Relaxed structures: NiAl2

In NiAl2, every Ni atom was replaced by Ti, Co or Cu. Each began in the structure of NiAl2, and the atoms and the lattice relaxed within its symmetry.

NiAl2 (P-3m1), relaxed in PBE (Quantum ESPRESSO):
{"group": "P-3m1", "cell": {"a": 2.805, "c": 6.106}, "sites": [["Al", "2d", "1/3", "2/3", 0.8075], ["Ni", "1b", 0, 0, 0.5]]}

NiAl2 (P-3m1), relaxed in LDA (CP2K):
{"group": "P-3m1", "cell": {"a": 2.739, "c": 5.97}, "sites": [["Al", "2d", "1/3", "2/3", 0.8067], ["Ni", "1b", 0, 0, 0.5]]}

TiAl2 (P-3m1), unstable to distortion according to a learned potential, relaxed in PBEsol (GPAW):
{"group": "P-3m1", "cell": {"a": 2.861, "c": 6.9}, "sites": [["Al", "2d", "1/3", "2/3", 0.8304], ["Ti", "1b", 0, 0, 0.5]]}

TiAl2 (P-3m1), unstable to distortion according to a learned potential, relaxed in PBE (Quantum ESPRESSO):
{"group": "P-3m1", "cell": {"a": 2.888, "c": 6.946}, "sites": [["Al", "2d", "1/3", "2/3", 0.8309], ["Ti", "1b", 0, 0, 0.5]]}

TiAl2 (P-3m1), unstable to distortion according to a learned potential, relaxed in LDA (CP2K):
{"group": "P-3m1", "cell": {"a": 2.827, "c": 6.818}, "sites": [["Al", "2d", "1/3", "2/3", 0.8308], ["Ti", "1b", 0, 0, 0.5]]}

CoAl2 (P-3m1), spin-polarized, relaxed in LDA (CP2K):
{"group": "P-3m1", "cell": {"a": 2.723, "c": 5.995}, "sites": [["Al", "2d", "1/3", "2/3", 0.8026], ["Co", "1b", 0, 0, 0.5]]}

CuAl2 (P-3m1), relaxed in PBEsol (GPAW):
{"group": "P-3m1", "cell": {"a": 2.845, "c": 6.168}, "sites": [["Al", "2d", "1/3", "2/3", 0.8159], ["Cu", "1b", 0, 0, 0.5]]}

CuAl2 (P-3m1), relaxed in LDA (CP2K):
{"group": "P-3m1", "cell": {"a": 2.815, "c": 6.077}, "sites": [["Al", "2d", "1/3", "2/3", 0.8157], ["Cu", "1b", 0, 0, 0.5]]}

CuAl2 (P-3m1), held on the lattice of NiAl2, relaxed in PBEsol (GPAW):
{"group": "P-3m1", "cell": {"a": 2.783, "c": 6.063}, "sites": [["Al", "2d", "1/3", "2/3", 0.8172], ["Cu", "1b", 0, 0, 0.5]]}

CuAl2 (P-3m1), held on the lattice of NiAl2, relaxed in PBE (Quantum ESPRESSO):
{"group": "P-3m1", "cell": {"a": 2.806, "c": 6.107}, "sites": [["Al", "2d", "1/3", "2/3", 0.8182], ["Cu", "1b", 0, 0, 0.5]]}

CuAl2 (P-3m1), held on the lattice of NiAl2, relaxed in LDA (CP2K):
{"group": "P-3m1", "cell": {"a": 2.739, "c": 5.97}, "sites": [["Al", "2d", "1/3", "2/3", 0.8177], ["Cu", "1b", 0, 0, 0.5]]}
